Relaxed structures: BaCu2O2

Hydrostatic pressure was applied to BaCu2O2. The atoms and the lattice relaxed at each pressure.

BaCu2O2 (I41/amd), relaxed in r2SCAN (VASP):
{"group": "I4_1/amd", "origin": 2, "cell": {"a": 5.726, "c": 10.055}, "sites": [["Ba", "4b", 0, 0.25, 0.375], ["Cu", "8c", 0, 0, 0], ["O", "8e", 0, 0.25, 0.1139]]}

BaCu2O2 (I41/amd), relaxed in TM (VASP):
{"group": "I4_1/amd", "origin": 2, "cell": {"a": 5.629, "c": 10.161}, "sites": [["Ba", "4b", 0, 0.25, 0.375], ["Cu", "8c", 0, 0, 0], ["O", "8e", 0, 0.25, 0.1177]]}

BaCu2O2 (I41/amd), relaxed in WC (SIESTA):
{"group": "I4_1/amd", "origin": 2, "cell": {"a": 5.625, "c": 10.09}, "sites": [["Ba", "4b", 0, 0.25, 0.375], ["Cu", "8c", 0, 0, 0], ["O", "8e", 0, 0.25, 0.1176]]}

BaCu2O2 (I41/amd), at 3 GPa, relaxed in r2SCAN (VASP):
{"group": "I4_1/amd", "origin": 2, "cell": {"a": 5.625, "c": 10.036}, "sites": [["Ba", "4b", 0, 0.25, 0.375], ["Cu", "8c", 0, 0, 0], ["O", "8e", 0, 0.25, 0.1162]]}

BaCu2O2 (I41/amd), at 3 GPa, relaxed in PBEsol (VASP):
{"group": "I4_1/amd", "origin": 2, "cell": {"a": 5.571, "c": 9.954}, "sites": [["Ba", "4b", 0, 0.25, 0.375], ["Cu", "8c", 0, 0, 0], ["O", "8e", 0, 0.25, 0.1175]]}

BaCu2O2 (I41/amd), at 3 GPa, relaxed in TM (VASP):
{"group": "I4_1/amd", "origin": 2, "cell": {"a": 5.545, "c": 10.118}, "sites": [["Ba", "4b", 0, 0.25, 0.375], ["Cu", "8c", 0, 0, 0], ["O", "8e", 0, 0.25, 0.1196]]}

BaCu2O2 (I41/amd), at 3 GPa, relaxed in WC (SIESTA):
{"group": "I4_1/amd", "origin": 2, "cell": {"a": 5.541, "c": 10.056}, "sites": [["Ba", "4b", 0, 0.25, 0.375], ["Cu", "8c", 0, 0, 0], ["O", "8e", 0, 0.25, 0.1193]]}

BaCu2O2 (I41/amd), at 6 GPa, relaxed in r2SCAN (VASP):
{"group": "I4_1/amd", "origin": 2, "cell": {"a": 5.54, "c": 10.01}, "sites": [["Ba", "4b", 0, 0.25, 0.375], ["Cu", "8c", 0, 0, 0], ["O", "8e", 0, 0.25, 0.118]]}

BaCu2O2 (I41/amd), at 6 GPa, relaxed in PBEsol (VASP):
{"group": "I4_1/amd", "origin": 2, "cell": {"a": 5.487, "c": 9.932}, "sites": [["Ba", "4b", 0, 0.25, 0.375], ["Cu", "8c", 0, 0, 0], ["O", "8e", 0, 0.25, 0.1194]]}

BaCu2O2 (I41/amd), at 6 GPa, relaxed in TM (VASP):
{"group": "I4_1/amd", "origin": 2, "cell": {"a": 5.462, "c": 10.09}, "sites": [["Ba", "4b", 0, 0.25, 0.375], ["Cu", "8c", 0, 0, 0], ["O", "8e", 0, 0.25, 0.1214]]}

BaCu2O2 (I41/amd), at 6 GPa, relaxed in WC (SIESTA):
{"group": "I4_1/amd", "origin": 2, "cell": {"a": 5.468, "c": 10.023}, "sites": [["Ba", "4b", 0, 0.25, 0.375], ["Cu", "8c", 0, 0, 0], ["O", "8e", 0, 0.25, 0.1209]]}

BaCu2O2 (I41/amd), at 9 GPa, relaxed in r2SCAN (VASP):
{"group": "I4_1/amd", "origin": 2, "cell": {"a": 5.468, "c": 9.984}, "sites": [["Ba", "4b", 0, 0.25, 0.375], ["Cu", "8c", 0, 0, 0], ["O", "8e", 0, 0.25, 0.1196]]}

BaCu2O2 (I41/amd), at 9 GPa, relaxed in PBEsol (VASP):
{"group": "I4_1/amd", "origin": 2, "cell": {"a": 5.416, "c": 9.911}, "sites": [["Ba", "4b", 0, 0.25, 0.375], ["Cu", "8c", 0, 0, 0], ["O", "8e", 0, 0.25, 0.1209]]}

BaCu2O2 (I41/amd), at 9 GPa, relaxed in TM (VASP):
{"group": "I4_1/amd", "origin": 2, "cell": {"a": 5.394, "c": 10.054}, "sites": [["Ba", "4b", 0, 0.25, 0.375], ["Cu", "8c", 0, 0, 0], ["O", "8e", 0, 0.25, 0.1229]]}

BaCu2O2 (I41/amd), at 9 GPa, relaxed in WC (SIESTA):
{"group": "I4_1/amd", "origin": 2, "cell": {"a": 5.404, "c": 9.994}, "sites": [["Ba", "4b", 0, 0.25, 0.375], ["Cu", "8c", 0, 0, 0], ["O", "8e", 0, 0.25, 0.1223]]}
